Relaxed structures: Pd3Au8

In Pd3Au8, every Pd atom was replaced by Li, Ni or Pt. Each began in the structure of Pd3Au8, and the atoms and the lattice relaxed within its symmetry.

Pd3Au8 (C2/m), relaxed in PBEsol (VASP):
{"group": "C2/m", "cell": {"a": 8.952, "b": 4.026, "c": 10.293, "beta": 105.6}, "sites": [["Au", "4i", 0.0465, 0.5, 0.8175], ["Au", "4i", 0.1347, 0.5, 0.4552], ["Au", "4i", 0.1805, 0, 0.2732], ["Au", "4i", 0.2267, 0.5, 0.0911], ["Pd", "2a", 0, 0, 0], ["Pd", "4i", 0.0919, 0, 0.6353]]}

Li3Au8 (C2/m), relaxed in PBEsol (VASP):
{"group": "C2/m", "cell": {"a": 8.989, "b": 3.986, "c": 10.146, "beta": 104.93}, "sites": [["Au", "4i", 0.0441, 0.5, 0.8157], ["Au", "4i", 0.1339, 0.5, 0.4548], ["Au", "4i", 0.1837, 0, 0.2726], ["Au", "4i", 0.2263, 0.5, 0.0892], ["Li", "2a", 0, 0, 0], ["Li", "4i", 0.0943, 0, 0.6385]]}

Ni3Au8 (C2/m), relaxed in PBEsol (VASP):
{"group": "C2/m", "cell": {"a": 8.856, "b": 3.867, "c": 10.17, "beta": 105.72}, "sites": [["Au", "4i", 0.0461, 0.5, 0.8165], ["Au", "4i", 0.1313, 0.5, 0.456], ["Au", "4i", 0.1836, 0, 0.2748], ["Au", "4i", 0.224, 0.5, 0.0901], ["Ni", "2a", 0, 0, 0], ["Ni", "4i", 0.0893, 0, 0.6306]]}

Pt3Au8 (C2/m), relaxed in PBEsol (VASP):
{"group": "C2/m", "cell": {"a": 8.964, "b": 4.058, "c": 10.31, "beta": 105.99}, "sites": [["Au", "4i", 0.0461, 0.5, 0.818], ["Au", "4i", 0.1357, 0.5, 0.4553], ["Au", "4i", 0.1814, 0, 0.2728], ["Au", "4i", 0.2276, 0.5, 0.0918], ["Pt", "2a", 0, 0, 0], ["Pt", "4i", 0.0896, 0, 0.6341]]}

Li3Au8 (C2/m), held on the lattice of Pd3Au8, relaxed in r2SCAN (VASP):
{"group": "C2/m", "cell": {"a": 9.046, "b": 4.076, "c": 10.391, "beta": 105.42}, "sites": [["Au", "4i", 0.0437, 0.5, 0.8161], ["Au", "4i", 0.1336, 0.5, 0.4543], ["Au", "4i", 0.1842, 0, 0.2729], ["Au", "4i", 0.2264, 0.5, 0.0889], ["Li", "2a", 0, 0, 0], ["Li", "4i", 0.0949, 0, 0.6397]]}

Li3Au8 (C2/m), held on the lattice of Pd3Au8, relaxed in PBEsol (VASP):
{"group": "C2/m", "cell": {"a": 8.952, "b": 4.026, "c": 10.292, "beta": 105.59}, "sites": [["Au", "4i", 0.0436, 0.5, 0.8161], ["Au", "4i", 0.1342, 0.5, 0.4539], ["Au", "4i", 0.1847, 0, 0.2728], ["Au", "4i", 0.2264, 0.5, 0.089], ["Li", "2a", 0, 0, 0], ["Li", "4i", 0.0941, 0, 0.639]]}
